Relaxed structures: PdCu2In

In PdCu2In, every In atom was replaced by Al or Ag. Each began in the structure of PdCu2In, and the atoms and the lattice relaxed within its symmetry.

PdCu2In (P4/mmm), relaxed in LDA (ABINIT):
{"group": "P4/mmm", "cell": {"a": 3.841, "c": 3.739}, "sites": [["Cu", "2e", 0, 0.5, 0.5], ["In", "1c", 0.5, 0.5, 0], ["Pd", "1a", 0, 0, 0]]}

PdCu2In (P4/mmm), relaxed in vdW-DF3-opt1 (Quantum ESPRESSO):
{"group": "P4/mmm", "cell": {"a": 3.887, "c": 3.804}, "sites": [["Cu", "2e", 0, 0.5, 0.5], ["In", "1c", 0.5, 0.5, 0], ["Pd", "1a", 0, 0, 0]]}

PdCu2Al (P4/mmm), relaxed in LDA (ABINIT):
{"group": "P4/mmm", "cell": {"a": 3.621, "c": 3.755}, "sites": [["Al", "1c", 0.5, 0.5, 0], ["Cu", "2e", 0, 0.5, 0.5], ["Pd", "1a", 0, 0, 0]]}

PdCu2Al (P4/mmm), relaxed in vdW-DF3-opt1 (Quantum ESPRESSO):
{"group": "P4/mmm", "cell": {"a": 3.663, "c": 3.816}, "sites": [["Al", "1c", 0.5, 0.5, 0], ["Cu", "2e", 0, 0.5, 0.5], ["Pd", "1a", 0, 0, 0]]}

PdCu2Ag (P4/mmm), relaxed in r2SCAN (VASP) (doubtful: two programs disagree under PBEsol):
{"group": "P4/mmm", "cell": {"a": 4.003, "c": 3.447}, "sites": [["Ag", "1c", 0.5, 0.5, 0], ["Cu", "2e", 0, 0.5, 0.5], ["Pd", "1a", 0, 0, 0]]}

PdCu2Ag (P4/mmm), relaxed in vdW-DF3-opt1 (Quantum ESPRESSO):
{"group": "P4/mmm", "cell": {"a": 3.963, "c": 3.466}, "sites": [["Ag", "1c", 0.5, 0.5, 0], ["Cu", "2e", 0, 0.5, 0.5], ["Pd", "1a", 0, 0, 0]]}

PdCu2Ag (P4/mmm), held on the lattice of PdCu2In, relaxed in r2SCAN (VASP):
{"group": "P4/mmm", "cell": {"a": 3.907, "c": 3.825}, "sites": [["Ag", "1c", 0.5, 0.5, 0], ["Cu", "2e", 0, 0.5, 0.5], ["Pd", "1a", 0, 0, 0]]}

PdCu2Ag (P4/mmm), held on the lattice of PdCu2In, relaxed in PBEsol (VASP):
{"group": "P4/mmm", "cell": {"a": 3.882, "c": 3.801}, "sites": [["Ag", "1c", 0.5, 0.5, 0], ["Cu", "2e", 0, 0.5, 0.5], ["Pd", "1a", 0, 0, 0]]}

PdCu2Ag (P4/mmm), held on the lattice of PdCu2In, relaxed in LDA (ABINIT):
{"group": "P4/mmm", "cell": {"a": 3.841, "c": 3.739}, "sites": [["Ag", "1c", 0.5, 0.5, 0], ["Cu", "2e", 0, 0.5, 0.5], ["Pd", "1a", 0, 0, 0]]}

PdCu2Ag (P4/mmm), held on the lattice of PdCu2In, relaxed in vdW-DF3-opt1 (Quantum ESPRESSO):
{"group": "P4/mmm", "cell": {"a": 3.887, "c": 3.804}, "sites": [["Ag", "1c", 0.5, 0.5, 0], ["Cu", "2e", 0, 0.5, 0.5], ["Pd", "1a", 0, 0, 0]]}
